Relaxed structures: HfZr3O8

The amount of Y in HfZr3O8 was varied, by putting it in place of one Zr atom (site 2 of 2) in cells of 48 and 24 atoms. In each cell the atoms and the lattice relaxed.

Y substituting for Zr (site 2 of 2) in HfZr3O8 (I-42m), 8.33% Y, spin-polarized, relaxed in r2SCAN (VASP):
{"group": "I-4", "cell": {"a": 7.219, "c": 20.875}, "sites": [["Hf", "8g", 0.2466, 0.7506, 0.1245], ["O", "8g", 0.0018, 0.2327, 0.1948], ["O", "8g", 0.0025, 0.7524, 0.9496], ["O", "8g", 0.0028, 0.7507, 0.4513], ["O", "8g", 0.0029, 0.7461, 0.0736], ["O", "8g", 0.0037, 0.2685, 0.827], ["O", "8g", 0.0039, 0.7484, 0.5765], ["O", "8g", 0.0039, 0.2508, 0.327], ["O", "8g", 0.0049, 0.2452, 0.7015], ["Y", "2c", 0, 0.5, 0.25], ["Zr", "2a", 0, 0, 0], ["Zr", "2b", 0, 0, 0.5], ["Zr", "2d", 0, 0.5, 0.75], ["Zr", "4e", 0, 0, 0.25], ["Zr", "4f", 0, 0.5, 0.501], ["Zr", "8g", 0.2493, 0.2499, 0.1248]]}

Y substituting for Zr (site 2 of 2) in HfZr3O8 (I-42m), 8.33% Y, spin-polarized, relaxed in PBEsol (VASP):
{"group": "I-4", "cell": {"a": 7.188, "c": 20.666}, "sites": [["Hf", "8g", 0.2474, 0.7507, 0.1247], ["O", "8g", 0.0004, 0.7534, 0.9483], ["O", "8g", 0.0004, 0.7667, 0.1938], ["O", "8g", 0.0007, 0.7516, 0.4499], ["O", "8g", 0.0013, 0.245, 0.6999], ["O", "8g", 0.002, 0.2675, 0.8254], ["O", "8g", 0.002, 0.7443, 0.0724], ["O", "8g", 0.0023, 0.2505, 0.3257], ["O", "8g", 0.0024, 0.7464, 0.575], ["Y", "2c", 0, 0.5, 0.25], ["Zr", "2a", 0, 0, 0], ["Zr", "2b", 0, 0, 0.5], ["Zr", "2d", 0, 0.5, 0.75], ["Zr", "4e", 0, 0, 0.2499], ["Zr", "4f", 0, 0.5, 0.501], ["Zr", "8g", 0.2489, 0.2499, 0.1248]]}

Y substituting for Zr (site 2 of 2) in HfZr3O8 (I-42m), 16.7% Y, spin-polarized, relaxed in r2SCAN (VASP):
24
Lattice="3.6081 -0.0009 5.2163 -3.6081 0.0009 5.2163 0.0018 -7.3206 0" pbc="T T T"
O 0.141 -1.898 1.393
O -0.029 -5.314 1.712
Zr -1.803 -5.49 2.663
Zr 1.805 -5.491 2.657
O 1.799 -3.627 3.62
O 1.81 -0.034 3.62
O -1.788 -7.229 3.737
O -1.818 -3.751 3.737
O 0.022 -1.811 4.096
O 0.116 -5.457 4.311
Hf -0.001 -3.554 5.142
Zr -3.572 -3.654 5.244
Zr -0.035 -0.005 5.244
O 1.879 -7.316 6.213
O 1.732 -3.665 6.213
O -1.9 -7.161 6.251
O -1.706 -3.819 6.251
O -0.14 -1.763 6.609
O 0.031 -5.666 6.928
Zr -1.804 -1.83 7.816
Y 1.804 -1.831 7.755
O -0.021 -1.849 9.312
O -0.113 -5.524 9.528
Hf 0.002 -0.106 10.359

Y substituting for Zr (site 2 of 2) in HfZr3O8 (I-42m), 16.7% Y, spin-polarized, relaxed in PBEsol (VASP) (doubtful):
24
Lattice="3.6064 -0.0005 5.1609 -3.6064 0.0005 5.1609 0.001 -7.2569 0" pbc="T T T"
O 0.124 -1.839 1.397
O -0.025 -5.369 1.616
Zr -1.802 -5.442 2.604
Zr 1.804 -5.443 2.615
O 1.804 -3.596 3.607
O 1.803 -0.033 3.607
O -1.801 -7.16 3.714
O -1.804 -3.725 3.714
O 0.02 -1.814 4.07
O 0.113 -5.421 4.2
Hf -0.01 -3.568 5.127
Zr -3.588 -3.62 5.174
Zr -0.018 -0.008 5.174
O 1.843 -7.247 6.168
O -1.848 -7.133 6.209
O -1.757 -3.752 6.209
O 1.765 -3.639 6.168
O -0.124 -1.789 6.558
O 0.027 -5.517 6.777
Zr -1.803 -1.814 7.737
Y 1.803 -1.814 7.699
O -0.02 -1.815 9.231
O -0.112 -5.464 9.361
Hf 0.011 -0.061 10.288
